LuRu3B (Pm-3m)

LuRu3B was built from HfRh3B (Pm-3m) by replacing Rh by Ru, then replacing Hf by Lu.

How was it computed?
We optimised the atoms and lattice with plane-wave r2SCAN in our DFT code, keeping the symmetry. For comparison we relaxed it with the hybrid HSE06 (our DFT code), PBEsol (our DFT code) and the hybrid HISS+SOC (our DFT code).

Computing times, on virtual CPUs of a shared AMD EPYC server
Method | k-points | One run
r2SCAN (our DFT code) | 9×9×9 | 23 s on 1 CPU
r2SCAN (VASP) | 9×9×9 | not given
PBEsol (our DFT code) | 9×9×9 | 12 s on 1 CPU
mBEEF (VASP) | 9×9×9 | not given
MS2 (GPAW) | 9×9×9 | not given
HSE06 (our DFT code) | 7×7×7 | 36 s on 2 CPUs
HISS+SOC (our DFT code) | 7×7×7 | 92 s on 8 CPUs
PBEsol+DMFT (w2dynamics) | 16×16×16 | not given
One run is the wall time to compute the 5-atom cell from scratch, at fixed geometry with those k-points, plus any analysis of its bands, orbitals and charges, which differs between methods. DMFT's k-points and times are for primitive cells, which can have fewer atoms, and one run covers its bands and all the iterations of its loop.

HSE06 tends to make a metal's bands too wide and its moments too large, so a GGA is often nearer to measurement. HISS+SOC tends to make a metal's bands too wide and its moments too large, so a GGA is often nearer to measurement. HISS is a doubly range-separated hybrid on PBE, with exact exchange only at middle range. The density of states is a broadened average over interpolated bands, and can be 20% or more from the value at the Fermi level itself.

Where are the atoms?
Cubic, Pm-3m (No. 221), with a = 4.148 Å
B 1b (1/2, 1/2, 1/2)
Ru 3c (0, 1/2, 1/2)
Lu 1a (0, 0, 0)

What does the calculation predict?
Property | Method and value
Formation energy (eV/atom) | r2SCAN gives −0.342, HSE06 gives −0.434, PBEsol gives −0.273
Volume per atom (Å³) | r2SCAN gives 14.27, HSE06 gives 14.15, PBEsol gives 14.04, HISS+SOC gives 14.02
Bulk modulus (GPa) | HSE06 gives 221, PBEsol gives 220, HISS+SOC gives 229
Density of states at E_F (states/eV per atom) | r2SCAN gives 1.28, HSE06 gives 0.74, PBEsol gives 1.41, HISS+SOC gives 0.57
Shear modulus (GPa) | HSE06 gives 124, PBEsol gives 102
Debye temperature from elasticity (K) | HSE06 gives 450, PBEsol gives 409
Highest phonon at Γ (cm⁻¹) | r2SCAN gives 560, HSE06 gives 536

It has no band gap in r2SCAN, and the states at the Fermi level are mainly Ru d. It has none in HSE06 or HISS+SOC either. The machine-learned potential SevenNet-l3i5 disagrees on the shear modulus, giving 44 GPa. Dynamical mean-field theory (PBEsol+DMFT in w2dynamics; U = 4.7 eV and J = 0.62 eV on Ru d; no 4f states) describes the paramagnet at 600 K. Such results depend on U and J. The paramagnet is a Fermi liquid. It has a mass enhancement of 1.2 and no large unscreened d moment.

What is known of its stability?
At 0 K, r2SCAN finds it unstable, with imaginary vibration at the zone centre (down to 51i cm⁻¹), though HSE06 finds no imaginary vibration at the zone centre.